Crystal record: YNiGa (P-6m2)

YNiGa was built from LaNiGa (P-6m2) by replacing La by Y.

Method
Structure relaxed by r2SCAN in our DFT code. Also run on that structure: the hybrid HSE06 (our DFT code). Relaxed separately: PBEsol (our DFT code) and the machine-learned potential MACE-MPA-0.

Computing times, on virtual CPUs of a shared AMD EPYC server
Method | k-points | One run
r2SCAN (our DFT code) | 11×11×10 | 35 s on 1 CPU
r2SCAN (GPAW) | 11×11×10 | not given
PBEsol (our DFT code) | 11×11×10 | 32 s on 1 CPU
rSCAN (GPAW) | 11×11×10 | not given
HSE06 (our DFT code) | 9×9×8 | 39 s on 4 CPUs
HSEsol (our DFT code) | 9×9×8 | 36 s on 4 CPUs
MACE-MPA-0 | n/a | under 1 s on 1 CPU
One run is the wall time to compute the 3-atom cell from scratch, at fixed geometry with those k-points, plus any analysis of its bands, orbitals and charges, which differs between methods.

A machine-learned potential finds that this structure, once disturbed, distorts and gains at least 7 meV per atom. The properties listed below are for a state with no moment on Ni. The Fermi velocity is from interpolated bands, which at times puts it 10 to 20% too low. HSE06 tends to make a metal's bands too wide and its moments too large, so a GGA is often nearer to measurement. The density of states is a broadened average over interpolated bands, and can be 20% or more from the value at the Fermi level itself.

Structure
The crystal is hexagonal (P-6m2). Its primitive cell in extended XYZ format, in Å:
3
Lattice="4.1974 0 0 -2.0987 3.635 0 0 0 3.659" pbc="T T T"
Ni 0 2.423 1.83
Ga 2.099 1.212 1.83
Y 0 0 0

Properties
Property | r2SCAN | HSE06 | PBEsol | MACE-MPA-0
Formation energy (eV/atom) | −0.623 | n/a | −0.612 | −0.612
Volume per atom (Å³) | 18.61 | n/a | 18.06 | 18.89
Bulk modulus (GPa) | n/a | n/a | 98 | 90
Density of states at E_F (states/eV per atom) | 0.73 | 0.57 | 0.78 | n/a
Shear modulus (GPa) | n/a | n/a | 31 | 30
Debye temperature from elasticity (K) | n/a | n/a | 275 | 273
Highest phonon at Γ (cm⁻¹) | n/a | n/a | 231 | 194
Mean Fermi velocity (10⁵ m/s) | 4.8 | 5.9 | 4.4 | n/a

It has no band gap in r2SCAN. It has none in HSE06 or HSEsol either.

Stability
At 0 K, PBEsol finds no imaginary vibration at the zone centre, though MACE-MPA-0 finds it unstable, with imaginary vibration in a supercell of 24 atoms (down to 31i cm⁻¹).